Crystal record: Hf3ZrSe5Te3 (P3m1)

This crystal was built from Hf3TiSe5Te3 (P3m1; itself made from HfSe2 by substitution) by replacing Ti by Zr.

Method
We optimised the atoms and lattice with plane-wave r2SCAN+rVV10 in our DFT code, keeping the symmetry. We then ran the hybrid HSE06 (our DFT code) and the hybrid HISS+SOC (our DFT code) on the result. For comparison we relaxed it with rVV10 (our DFT code).

Computing times, on virtual CPUs of a shared AMD EPYC server
Method | k-points | One run
r2SCAN+rVV10 (our DFT code) | 10×10×1 | 79 s on 2 CPUs
rVV10 (our DFT code) | 10×10×1 | 48 s on 1 CPU
MN15-L (VASP) | 10×10×1 | not given
MS2 (VASP) | 10×10×1 | not given
HISS+SOC (our DFT code) | 10×10×1 | 17 min on 16 CPUs
HSE06 (our DFT code) | 10×10×1 | 89 s on 8 CPUs
One run is the wall time to compute the 12-atom cell from scratch, at fixed geometry with those k-points, plus any analysis of its bands, orbitals and charges, which differs between methods.

HSE06 tends to make a metal's bands too wide and its moments too large, so a GGA is often nearer to measurement. HISS+SOC tends to make a metal's bands too wide and its moments too large, so a GGA is often nearer to measurement. HISS is a doubly range-separated hybrid on PBE, with exact exchange only at middle range. The density of states is a broadened average over interpolated bands, and can be 20% or more from the value at the Fermi level itself.

Structure
The crystal is trigonal (P3m1). Its primitive cell in fractional coordinates:
a, b, c = 3.826, 3.826, 25.801 Å; α, β, γ = 90°, 90°, 120°
Zr 0 0 0.4985
Se 0.3333 0.6667 0.0531
Se 0.6667 0.3333 0.44
Se 0.6667 0.3333 0.6962
Se 0.6667 0.3333 0.9346
Se 0.3333 0.6667 0.8146
Te 0.6667 0.3333 0.1772
Te 0.3333 0.6667 0.3177
Te 0.3333 0.6667 0.5715
Hf 0 0 0.9937
Hf 0 0 0.2474
Hf 0 0 0.7554

Stability
At 0 K, r2SCAN+rVV10 finds no imaginary vibration at the zone centre.

Properties
Property | Method and value
Formation energy (eV/atom) | r2SCAN+rVV10 gives −1.334, rVV10 gives −1.088
Volume per atom (Å³) | r2SCAN+rVV10 gives 27.26, rVV10 gives 27.78
Bulk modulus (GPa) | rVV10 gives 32
Density of states within 0.4 eV of E_F (states/eV per atom) | r2SCAN+rVV10 gives 0.20, HSE06 gives 0.16, rVV10 gives 0.25, HISS+SOC gives 0.15
Shear modulus (GPa) | rVV10 gives 21
Highest phonon at Γ (cm⁻¹) | r2SCAN+rVV10 gives 249, rVV10 gives 232

It has no band gap in r2SCAN+rVV10. It has none in HISS+SOC or HSE06 either.